Crystal record: Ba3MgTa2S9 (P-3m1)

Ba3MgTa2S9 was modelled from Ba3MgTa2O9 (P-3m1) by replacing O by S.

Method
We optimised the atoms and lattice with plane-wave HSE06 in our DFT code, keeping the symmetry. For comparison we relaxed it with r2SCAN (our DFT code) and the machine-learned potential MACE-MPA-0.

Computing times, on virtual CPUs of a shared AMD EPYC server
Method | k-points | One run
HSE06 (our DFT code) | 5×5×3 | 65 s on 4 CPUs
r2SCAN (our DFT code) | 5×5×3 | 59 s on 1 CPU
TASK (VASP) | 5×5×3 | not given
mBJ (VASP) | 5×5×3 | not given
r2SCANh (VASP) | 3×3×2 | not given
MACE-MPA-0 | n/a | under 1 s on 1 CPU
One run is the wall time to compute the 15-atom cell from scratch, at fixed geometry with those k-points, plus any analysis of its bands, orbitals and charges, which differs between methods.

A machine-learned potential finds that this structure, once disturbed, distorts and gains at least 11 meV per atom. The formation energy's elemental references include the S8 molecule.

Structure
{"space_group": "P-3m1 (No. 164)", "abc_angstrom": [6.917, 6.917, 8.537], "angles": [90, 90, 120], "sites": [["S", "3e", 0, 0.5, 0], ["S", "6i", 0.3367, 0.1683, 0.3268], ["Mg", "1b", 0, 0, 0.5], ["Ba", "1a", 0, 0, 0], ["Ba", "2d", 0.3333, 0.6667, 0.3219], ["Ta", "2d", 0.6667, 0.3333, 0.1808]]}

Properties
Band gap (eV): HSE06 gives 1.09, r2SCAN gives 0.65
Formation energy (eV/atom): HSE06 gives −1.642, r2SCAN gives −1.765, MACE-MPA-0 gives −1.469
Volume per atom (Å³): HSE06 gives 23.58, r2SCAN gives 23.72, MACE-MPA-0 gives 23.98
Bulk modulus (GPa): MACE-MPA-0 gives 57
Harmonic-mean electron mass (m_e): HSE06 gives 0.287, r2SCAN gives 0.290
Harmonic-mean hole mass (m_e): HSE06 gives 0.55, r2SCAN gives 0.59

In HSE06 the gap is indirect. Local-orbital WC in the program SIESTA disagrees on the band gap, giving 0.23 eV. PBEsol in our DFT code disagrees on the band gap, giving 0.24 eV.

Stability
At 0 K, PBEsol in our DFT code finds it unstable, with imaginary vibration at the zone centre (down to 83i cm⁻¹).